Relaxed structures: CdHg5S2Se4

Biaxial strain was applied to CdHg5S2Se4 in the (001) plane. Positive strain is tensile. Indices refer to the conventional cell of the ordered crystal (P1). The atoms and the rest of the lattice relaxed, so that the only stress is the imposed one.

CdHg5S2Se4 (P1), relaxed in optPBE-vdW (VASP):
12
Lattice="-3.7943 -0.0016 6.5816 -3.7931 0.0005 -6.5815 2.516 -7.1534 0.0003" pbc="T T T"
Cd -2.535 -3.565 -5.559
Hg -3.788 -0.084 -3.389
Se -1.316 -4.518 -3.34
Hg -2.607 -3.679 -1.092
Se -2.558 -0.951 -1.117
S -5.099 -4.518 -1.047
Se -1.272 -4.523 1.116
S -6.347 -0.977 1.065
Hg -3.877 -0.094 1.097
Se -2.569 -0.945 3.327
Hg -2.532 -3.666 3.38
Hg -1.292 -7.139 5.562

CdHg5S2Se4 (P1), relaxed in r2SCAN+D3(BJ) (our DFT code):
12
Lattice="-3.7054 -0.0027 6.4307 -3.7044 -0.0012 -6.4306 2.4546 -6.9884 0.0001" pbc="T T T"
Cd -2.48 -3.485 -5.429
Se -1.283 -4.417 -3.258
Hg -3.698 -0.085 -3.31
Hg -2.549 -3.595 -1.07
Se -2.498 -0.931 -1.091
S -4.978 -4.418 -1.029
S -6.2 -0.949 1.04
Se -1.25 -4.422 1.09
Hg -3.787 -0.096 1.073
Se -2.508 -0.925 3.25
Hg -2.471 -3.582 3.303
Hg -1.264 -6.974 5.433

CdHg5S2Se4 (P1), -1% biaxial strain in the (001) plane, relaxed in r2SCAN (our DFT code):
12
Lattice="-3.689 -0.0011 6.5324 -3.6902 0.0015 -6.5336 2.4484 -6.9569 0.0011" pbc="T T T"
Cd -2.46 -3.477 -5.517
Hg -3.672 -0.091 -3.371
Se -1.29 -4.386 -3.31
Hg -2.524 -3.581 -1.091
Se -2.504 -0.912 -1.112
S -4.965 -4.391 -1.045
Se -1.261 -4.385 1.109
S -6.18 -0.933 1.056
Hg -3.75 -0.093 1.091
Se -2.509 -0.912 3.3
Hg -2.446 -3.577 3.367
Hg -3.69 -0.004 5.52

CdHg5S2Se4 (P1), -1% biaxial strain in the (001) plane, relaxed in PBEsol (our DFT code):
12
Lattice="-3.6582 -0.0012 6.476 -3.6587 0.0013 -6.4767 2.4274 -6.8984 0.0009" pbc="T T T"
Cd -2.436 -3.449 -5.47
Se -1.278 -4.349 -3.278
Hg -3.64 -0.09 -3.34
Hg -2.51 -3.547 -1.079
Se -2.481 -0.903 -1.102
S -4.923 -4.358 -1.038
S -6.129 -0.927 1.048
Se -1.249 -4.349 1.099
Hg -3.725 -0.093 1.08
Hg -2.425 -3.545 3.336
Se -2.488 -0.905 3.269
Hg -3.654 -0.005 5.473

CdHg5S2Se4 (P1), -1% biaxial strain in the (001) plane, relaxed in r2SCAN+D3(BJ) (our DFT code):
12
Lattice="-3.6673 -0.0032 6.502 -3.6685 -0.0001 -6.5033 2.4305 -6.9188 0.0014" pbc="T T T"
Cd -2.449 -3.457 -5.491
Hg -3.651 -0.094 -3.36
Se -1.286 -4.363 -3.297
Hg -2.506 -3.566 -1.085
Se -2.492 -0.909 -1.11
S -4.938 -4.368 -1.038
S -6.143 -0.929 1.048
Se -1.256 -4.362 1.106
Hg -3.724 -0.097 1.086
Se -2.498 -0.909 3.287
Hg -2.432 -3.561 3.355
Hg -3.671 -0.003 5.496

CdHg5S2Se4 (P1), -0.5% biaxial strain in the (001) plane, relaxed in r2SCAN (our DFT code):
12
Lattice="-3.708 -0.0009 6.4977 -3.7085 0.0013 -6.4985 2.4608 -6.992 0.0007" pbc="T T T"
Cd -2.476 -3.49 -5.486
Se -1.289 -4.412 -3.291
Hg -3.696 -0.086 -3.348
Hg -2.545 -3.596 -1.083
Se -2.508 -0.923 -1.103
S -4.986 -4.416 -1.04
Se -1.258 -4.415 1.101
S -6.208 -0.942 1.051
Hg -3.781 -0.093 1.084
Hg -2.465 -3.588 3.342
Se -2.515 -0.92 3.282
Hg -1.253 -6.987 5.49

CdHg5S2Se4 (P1), -0.5% biaxial strain in the (001) plane, relaxed in PBEsol (our DFT code):
12
Lattice="-3.677 -0.001 6.4422 -3.6768 0.0011 -6.4426 2.4397 -6.9332 0.0005" pbc="T T T"
Cd -2.452 -3.462 -5.44
Se -1.278 -4.375 -3.26
Hg -3.664 -0.086 -3.319
Hg -2.53 -3.563 -1.072
Se -2.485 -0.914 -1.094
S -4.943 -4.382 -1.033
S -6.156 -0.934 1.043
Se -1.248 -4.378 1.091
Hg -3.754 -0.092 1.074
Hg -2.443 -3.558 3.314
Se -2.494 -0.913 3.252
Hg -1.238 -6.93 5.444

CdHg5S2Se4 (P1), -0.5% biaxial strain in the (001) plane, relaxed in r2SCAN+D3(BJ) (our DFT code):
12
Lattice="-3.6863 -0.003 6.4661 -3.6865 -0.0004 -6.4667 2.4428 -6.9538 0.0009" pbc="T T T"
Cd -2.464 -3.47 -5.46
Se -1.284 -4.39 -3.278
Hg -3.675 -0.089 -3.335
Hg -2.527 -3.581 -1.077
Se -2.495 -0.92 -1.1
S -4.957 -4.393 -1.033
S -6.172 -0.939 1.044
Se -1.253 -4.393 1.098
Hg -3.756 -0.097 1.079
Hg -2.451 -3.571 3.329
Se -2.503 -0.917 3.268
Hg -1.253 -6.947 5.465

CdHg5S2Se4 (P1), +0.5% biaxial strain in the (001) plane, relaxed in r2SCAN (our DFT code):
12
Lattice="-3.7458 -0.0002 6.4275 -3.7452 0.0006 -6.4277 2.4855 -7.0623 -0.0003" pbc="T T T"
Cd -2.508 -3.518 -5.426
Se -1.287 -4.466 -3.254
Hg -3.745 -0.078 -3.301
Hg -2.586 -3.625 -1.068
Se -2.515 -0.944 -1.086
S -5.026 -4.465 -1.031
S -6.264 -0.959 1.042
Se -1.254 -4.474 1.085
Hg -3.841 -0.091 1.071
Se -2.527 -0.937 3.245
Hg -2.502 -3.612 3.293
Hg -1.275 -7.041 5.427

CdHg5S2Se4 (P1), +0.5% biaxial strain in the (001) plane, relaxed in PBEsol (our DFT code):
12
Lattice="-3.7145 -0.0004 6.3738 -3.7133 0.0005 -6.3736 2.4642 -7.0029 -0.0003" pbc="T T T"
Cd -2.485 -3.488 -5.381
Hg -3.712 -0.077 -3.275
Se -1.277 -4.428 -3.224
Hg -2.57 -3.593 -1.059
Se -2.494 -0.935 -1.077
S -4.984 -4.43 -1.023
S -6.21 -0.95 1.034
Se -1.245 -4.435 1.076
Hg -3.809 -0.089 1.062
Se -2.506 -0.93 3.217
Hg -2.48 -3.582 3.268
Hg -1.261 -6.985 5.383

CdHg5S2Se4 (P1), +0.5% biaxial strain in the (001) plane, relaxed in r2SCAN+D3(BJ) (our DFT code):
12
Lattice="-3.7245 -0.0015 6.3927 -3.7225 -0.0019 -6.3921 2.4673 -7.0236 -0.0012" pbc="T T T"
Cd -2.496 -3.499 -5.396
Hg -3.723 -0.081 -3.285
Se -1.281 -4.444 -3.239
Hg -2.569 -3.61 -1.062
Se -2.501 -0.942 -1.081
S -4.997 -4.441 -1.024
S -6.228 -0.957 1.034
Se -1.247 -4.453 1.081
Hg -3.818 -0.095 1.066
Se -2.514 -0.932 3.23
Hg -2.49 -3.592 3.276
Hg -1.276 -6.998 5.398

CdHg5S2Se4 (P1), +1% biaxial strain in the (001) plane, relaxed in r2SCAN (our DFT code):
12
Lattice="-3.7645 -0.0003 6.3926 -3.7638 0.0007 -6.3928 2.4979 -7.0975 -0.0002" pbc="T T T"
Cd -2.524 -3.532 -5.395
Hg -3.769 -0.073 -3.278
Se -1.287 -4.492 -3.236
Hg -2.606 -3.64 -1.061
Se -2.52 -0.954 -1.077
S -5.047 -4.489 -1.026
S -6.292 -0.968 1.037
Se -1.253 -4.503 1.078
Hg -3.87 -0.09 1.064
Se -2.534 -0.945 3.227
Hg -2.52 -3.624 3.27
Hg -1.286 -7.069 5.396

CdHg5S2Se4 (P1), +1% biaxial strain in the (001) plane, relaxed in PBEsol (our DFT code):
12
Lattice="-3.733 -0.0005 6.3397 -3.7318 0.0005 -6.3395 2.4765 -7.0377 -0.0002" pbc="T T T"
Cd -2.501 -3.501 -5.351
Hg -3.736 -0.073 -3.253
Se -1.277 -4.454 -3.207
Hg -2.59 -3.608 -1.052
Se -2.498 -0.945 -1.069
S -5.004 -4.455 -1.018
S -6.237 -0.958 1.029
Se -1.244 -4.464 1.068
Hg -3.837 -0.088 1.056
Hg -2.497 -3.595 3.246
Se -2.512 -0.938 3.199
Hg -1.272 -7.013 5.353

CdHg5S2Se4 (P1), +1% biaxial strain in the (001) plane, relaxed in optPBE-vdW (VASP):
12
Lattice="-3.8323 -0.0013 6.5109 -3.8312 0.0005 -6.5108 2.5416 -7.225 0.0002" pbc="T T T"
Cd -2.567 -3.591 -5.497
Se -1.316 -4.571 -3.302
Hg -3.838 -0.075 -3.34
Hg -2.649 -3.71 -1.077
Se -2.566 -0.972 -1.099
S -5.142 -4.567 -1.038
Se -1.268 -4.583 1.1
S -6.405 -0.993 1.055
Hg -3.937 -0.094 1.083
Hg -2.568 -3.693 3.33
Se -2.582 -0.963 3.289
Hg -1.312 -7.195 5.497

CdHg5S2Se4 (P1), +1% biaxial strain in the (001) plane, relaxed in r2SCAN+D3(BJ) (our DFT code):
12
Lattice="-3.7426 -0.002 6.356 -3.7414 -0.0014 -6.3559 2.4796 -7.0586 -0.0005" pbc="T T T"
Cd -2.512 -3.513 -5.365
Hg -3.748 -0.075 -3.261
Se -1.28 -4.47 -3.219
Hg -2.59 -3.624 -1.054
Se -2.504 -0.952 -1.072
S -5.017 -4.466 -1.02
S -6.256 -0.967 1.029
Se -1.245 -4.483 1.073
Hg -3.848 -0.095 1.058
Se -2.52 -0.941 3.211
Hg -2.507 -3.605 3.252
Hg -1.286 -7.026 5.366

CdHg5S2Se4 (P1), +1% biaxial strain in the (001) plane, other dimensions held, relaxed in r2SCAN (our DFT code):
12
Lattice="-3.7643 -0.0004 6.4631 -3.764 0.0008 -6.4634 2.4979 -7.0975 0" pbc="T T T"
Cd -2.519 -3.537 -5.456
Se -1.294 -4.488 -3.271
Hg -3.763 -0.077 -3.317
Hg -2.6 -3.642 -1.074
Se -2.529 -0.947 -1.09
S -5.053 -4.488 -1.038
S -6.296 -0.964 1.049
Se -1.262 -4.494 1.09
Hg -3.859 -0.089 1.077
Hg -2.514 -3.63 3.311
Se -2.54 -0.942 3.261
Hg -1.278 -7.08 5.456

CdHg5S2Se4 (P1), +1% biaxial strain in the (001) plane, other dimensions held, relaxed in PBEsol (our DFT code):
12
Lattice="-3.7328 -0.0006 6.4086 -3.7319 0.0007 -6.4086 2.4765 -7.0377 0" pbc="T T T"
Cd -2.496 -3.507 -5.41
Hg -3.73 -0.077 -3.291
Se -1.283 -4.45 -3.241
Hg -2.584 -3.609 -1.065
Se -2.507 -0.939 -1.082
S -5.01 -4.453 -1.03
S -6.242 -0.954 1.041
Se -1.253 -4.456 1.081
Hg -3.828 -0.088 1.067
Se -2.518 -0.934 3.233
Hg -2.492 -3.6 3.285
Hg -1.265 -7.023 5.411

CdHg5S2Se4 (P1), +1% biaxial strain in the (001) plane, other dimensions held, relaxed in r2SCAN+D3(BJ) (our DFT code):
12
Lattice="-3.7425 -0.0024 6.4302 -3.7415 -0.001 -6.4302 2.4796 -7.0586 0.0001" pbc="T T T"
Cd -2.507 -3.518 -5.428
Se -1.289 -4.465 -3.256
Hg -3.741 -0.08 -3.302
Hg -2.584 -3.626 -1.069
Se -2.514 -0.945 -1.086
S -5.024 -4.465 -1.031
S -6.259 -0.962 1.042
Se -1.256 -4.473 1.086
Hg -3.836 -0.093 1.072
Se -2.526 -0.938 3.247
Hg -2.501 -3.612 3.295
Hg -1.278 -7.039 5.43
